Relaxed structures: BaCuO4

In BaCuO4, a fraction x of the Cu atoms was replaced by Ag. Every composition used one cell of 12 atoms with 2 of these sites, and the atoms and the lattice relaxed.

BaCuO4 (P-1), relaxed in LDA (VASP):
{"group": "P-1", "cell": {"a": 4.704, "b": 5.834, "c": 6.019, "alpha": 102.93, "beta": 90.14, "gamma": 91.29}, "sites": [["Ba", "2i", 0.2458, 0.767, 0.0761], ["Cu", "2i", 0.1916, 0.3488, 0.3926], ["O", "2i", 0.0872, 0.4707, 0.6844], ["O", "2i", 0.2621, 0.2309, 0.1012], ["O", "2i", 0.3291, 0.9299, 0.6329], ["O", "2i", 0.4932, 0.7852, 0.4994]]}

BaCuO4 (P-1), relaxed in MS0 (VASP):
{"group": "P-1", "cell": {"a": 4.673, "b": 6.061, "c": 6.396, "alpha": 76.23, "beta": 89.5, "gamma": 87.74}, "sites": [["Ba", "2i", 0.2384, 0.0797, 0.2209], ["Cu", "2i", 0.1839, 0.3942, 0.6591], ["O", "2i", 0.077, 0.6882, 0.5181], ["O", "2i", 0.2562, 0.1054, 0.7988], ["O", "2i", 0.3123, 0.6146, 0.0861], ["O", "2i", 0.4815, 0.5167, 0.7944]]}

BaCuO4 (P-1), relaxed in LC-ωPBE (our DFT code):
{"group": "P-1", "cell": {"a": 4.75, "b": 5.981, "c": 6.114, "alpha": 77.36, "beta": 89.83, "gamma": 89.78}, "sites": [["Ba", "2i", 0.2477, 0.7681, 0.9227], ["Cu", "2i", 0.1862, 0.3477, 0.6068], ["O", "2i", 0.0844, 0.4731, 0.3204], ["O", "2i", 0.2569, 0.2315, 0.8901], ["O", "2i", 0.3384, 0.9376, 0.3704], ["O", "2i", 0.4983, 0.203, 0.4995]]}

BaCuO4 (P-1), relaxed in LDA+U (SIESTA):
{"group": "P-1", "cell": {"a": 4.732, "b": 5.776, "c": 6.05, "alpha": 102.42, "beta": 90.0, "gamma": 91.39}, "sites": [["Ba", "2i", 0.246, 0.765, 0.0755], ["Cu", "2i", 0.1913, 0.3489, 0.3922], ["O", "2i", 0.0908, 0.4695, 0.6845], ["O", "2i", 0.261, 0.2342, 0.1005], ["O", "2i", 0.3292, 0.9349, 0.6346], ["O", "2i", 0.4861, 0.7851, 0.5008]]}

Ba2CuAgO8 (P1), relaxed in PBEsol (our DFT code) (doubtful: it relaxed to a cell whose proportions differ from the given one's by over 8%):
12
Lattice="4.7368 0.009 0.0683 0.2356 6.0623 -0.0312 0.1363 1.3992 6.2374" pbc="T T T"
O 1.699 3.834 0.571
O 3.731 5.667 1.234
O 2.545 3.231 1.328
Ba 1.146 0.737 1.387
Cu 4.01 4.158 2.133
O 4.412 2.569 2.994
O 0.535 4.997 3.115
Ag 1.092 3.343 4.109
Ba 3.956 6.734 4.838
O 1.369 1.656 5.053
O 2.663 4.281 5.075
O 3.495 3.618 5.809

Ba2CuAgO8 (P1), relaxed in r2SCAN (our DFT code) (doubtful: two programs disagree under PBEsol):
12
Lattice="4.7537 -0.0263 0.0654 0.1912 6.1654 -0.0311 0.1235 1.4223 6.1727" pbc="T T T"
O 1.697 3.92 0.509
O 2.501 3.327 1.326
O 3.698 5.756 1.282
Ba 1.16 0.786 1.377
Cu 3.989 4.223 2.125
O 4.38 2.606 2.94
O 0.524 5.059 3.094
Ag 1.071 3.373 4.049
Ba 3.892 6.778 4.783
O 1.35 1.657 4.942
O 2.679 4.273 5.013
O 3.469 3.612 5.802

Ba2CuAgO8 (P1), relaxed in LDA (VASP):
12
Lattice="4.7 -0.0526 0.1036 0.1548 6.0598 -0.0569 0.1671 1.368 5.9309" pbc="T T T"
O 1.67 3.879 0.457
Ba 1.169 0.76 1.349
O 2.441 3.27 1.297
O 3.629 5.671 1.278
Cu 3.928 4.117 2.068
O 4.337 2.507 2.847
O 0.536 4.959 2.973
Ag 1.087 3.286 3.883
Ba 3.836 6.621 4.585
O 1.369 1.568 4.722
O 2.688 4.139 4.791
O 3.442 3.474 5.616

Ba2CuAgO8 (P1), relaxed in MS0 (VASP):
12
Lattice="4.7179 0.0439 0.0495 0.2791 6.0747 0.0335 0.1208 1.4702 6.4546" pbc="T T T"
O 1.666 3.8 0.675
O 3.757 5.707 1.281
Ba 1.13 0.791 1.393
O 2.627 3.213 1.401
Cu 4.035 4.216 2.223
O 4.438 2.635 3.129
O 0.535 5.046 3.245
Ag 1.081 3.407 4.277
Ba 3.983 6.791 5.094
O 1.357 1.743 5.252
O 2.564 4.42 5.294
O 3.534 3.762 5.961

Ba2CuAgO8 (P1), relaxed in LC-ωPBE (our DFT code):
12
Lattice="4.7506 -0.0649 0.0397 0.1416 6.1653 -0.0583 0.0785 1.3947 6.071" pbc="T T T"
O 1.735 3.9 0.383
O 2.477 3.315 1.247
O 3.656 5.712 1.27
Ba 1.17 0.78 1.359
Cu 3.955 4.184 2.06
O 4.359 2.578 2.867
O 0.475 5.021 3.034
Ag 1.005 3.357 3.967
Ba 3.771 6.728 4.648
O 1.284 1.656 4.788
O 2.594 4.212 4.949
O 3.343 3.528 5.744

Ba2CuAgO8 (P1), relaxed in LDA+U (SIESTA) (doubtful: it relaxed to a cell whose proportions differ from the given one's by over 8%):
12
Lattice="4.7554 -0.0633 0.1089 0.144 6.1053 -0.1036 0.1727 1.3297 5.824" pbc="T T T"
O 1.699 3.925 0.379
Ba 1.191 0.753 1.347
O 2.421 3.306 1.258
O 3.664 5.717 1.265
Cu 3.965 4.131 2.013
O 4.361 2.492 2.766
O 0.551 4.973 2.901
Ag 1.104 3.27 3.789
Ba 3.861 6.625 4.446
O 1.379 1.511 4.593
O 2.767 4.095 4.673
O 3.468 3.433 5.545

BaAgO4 (P-1), relaxed in PBEsol (our DFT code) (doubtful: it relaxed to a cell whose proportions differ from the given one's by over 8%):
{"group": "P-1", "cell": {"a": 4.753, "b": 6.12, "c": 6.619, "alpha": 78.37, "beta": 86.85, "gamma": 86.41}, "sites": [["Ag", "2i", 0.1985, 0.3988, 0.6644], ["Ba", "2i", 0.2216, 0.0651, 0.2214], ["O", "2i", 0.0805, 0.7083, 0.5083], ["O", "2i", 0.2676, 0.0949, 0.82], ["O", "2i", 0.3046, 0.5967, 0.0901], ["O", "2i", 0.4946, 0.4686, 0.1929]]}

BaAgO4 (P-1), relaxed in r2SCAN (our DFT code):
{"group": "P-1", "cell": {"a": 4.767, "b": 6.246, "c": 6.537, "alpha": 77.56, "beta": 86.88, "gamma": 87.67}, "sites": [["Ag", "2i", 0.1993, 0.3941, 0.6612], ["Ba", "2i", 0.2283, 0.0749, 0.2213], ["O", "2i", 0.0886, 0.7043, 0.5114], ["O", "2i", 0.2657, 0.0911, 0.809], ["O", "2i", 0.3121, 0.6153, 0.0748], ["O", "2i", 0.4803, 0.4848, 0.1955]]}

BaAgO4 (P-1), relaxed in LDA (VASP):
{"group": "P-1", "cell": {"a": 4.689, "b": 6.115, "c": 6.341, "alpha": 77.65, "beta": 86.01, "gamma": 88.05}, "sites": [["Ag", "2i", 0.2013, 0.3945, 0.6607], ["Ba", "2i", 0.2303, 0.0759, 0.2218], ["O", "2i", 0.0898, 0.7052, 0.5111], ["O", "2i", 0.2665, 0.0876, 0.8062], ["O", "2i", 0.3128, 0.6211, 0.0725], ["O", "2i", 0.478, 0.4861, 0.1987]]}

BaAgO4 (P-1), relaxed in LC-ωPBE (our DFT code):
{"group": "P-1", "cell": {"a": 4.755, "b": 6.241, "c": 6.43, "alpha": 77.7, "beta": 87.86, "gamma": 88.88}, "sites": [["Ag", "2i", 0.1947, 0.3945, 0.6616], ["Ba", "2i", 0.2379, 0.0764, 0.2229], ["O", "2i", 0.0873, 0.6996, 0.5121], ["O", "2i", 0.2598, 0.0972, 0.7998], ["O", "2i", 0.3294, 0.6244, 0.0597], ["O", "2i", 0.4836, 0.4916, 0.1897]]}

BaAgO4 (P-1), relaxed in LDA+U (SIESTA):
{"group": "P-1", "cell": {"a": 4.738, "b": 6.174, "c": 6.229, "alpha": 78.12, "beta": 85.94, "gamma": 88.49}, "sites": [["Ag", "2i", 0.2039, 0.3929, 0.6591], ["Ba", "2i", 0.2334, 0.0764, 0.2253], ["O", "2i", 0.0957, 0.7051, 0.5143], ["O", "2i", 0.265, 0.084, 0.7993], ["O", "2i", 0.319, 0.6309, 0.0608], ["O", "2i", 0.4637, 0.4942, 0.1995]]}
